Tetragonal SrCuGe3 from first principles

This crystal was built from SrPdGe3 (I4mm) by replacing Pd by Cu.

The geometry is from PBEsol (420 eV cutoff) under symmetry constraints. Values from the hybrid HSE06 and the machine-learned potential PET-OMAD-S follow a separate relaxation.

Computing times, on virtual CPUs of a shared AMD EPYC server
Method | k-points | One run
PBEsol | 9×9×9 | 37 s on 1 CPU
r2SCAN | 9×9×9 | 40 s on 1 CPU
HSE06 | 7×7×7 | 74 s on 4 CPUs
PET-OMAD-S | n/a | under 1 s on 1 CPU
One run is the wall time to compute the 5-atom cell from scratch, at fixed geometry with those k-points, plus any analysis of its bands, orbitals and charges, which differs between methods.

PBEsol: This metal's shear constants change too much with the k-mesh or smearing to give. HSE06 tends to make a metal's bands too wide and its moments too large, so a GGA is often nearer to measurement. The density of states is a broadened average over interpolated bands, and can be 20% or more from the value at the Fermi level itself.

The crystal is tetragonal (I4mm). Its primitive cell in JSON:
{"lattice_angstrom": [[-4.4283, 0.0, 0.0], [0.0, 4.4283, 0.0], [2.2141, -2.2141, -4.9711]], "species": ["Ge", "Ge", "Ge", "Sr", "Cu"], "fractional": [[0.4014, 0.4014, 0.8028], [0.7536, 0.2536, 0.5071], [0.2536, 0.7536, 0.5071], [0.0022, 0.0022, 0.0044], [0.6441, 0.6441, 0.2882]]}

Property | Method and value
Formation energy (eV/atom) | PBEsol gives −0.390, HSE06 gives −0.309, PET-OMAD-S gives −0.387
Volume per atom (Å³) | PBEsol gives 19.50, HSE06 gives 20.17, PET-OMAD-S gives 19.53
Bulk modulus (GPa) | PBEsol gives 73, HSE06 gives 67, PET-OMAD-S gives 67
Density of states at E_F (states/eV per atom) | PBEsol gives 0.23, HSE06 gives 0.19
Highest phonon at Γ (cm⁻¹) | PBEsol gives 223, HSE06 gives 228, PET-OMAD-S gives 214

It has no band gap in PBEsol, and the states at the Fermi level are mainly Ge p. It has none in HSE06 either.

At 0 K, PBEsol finds no imaginary vibration at the zone centre.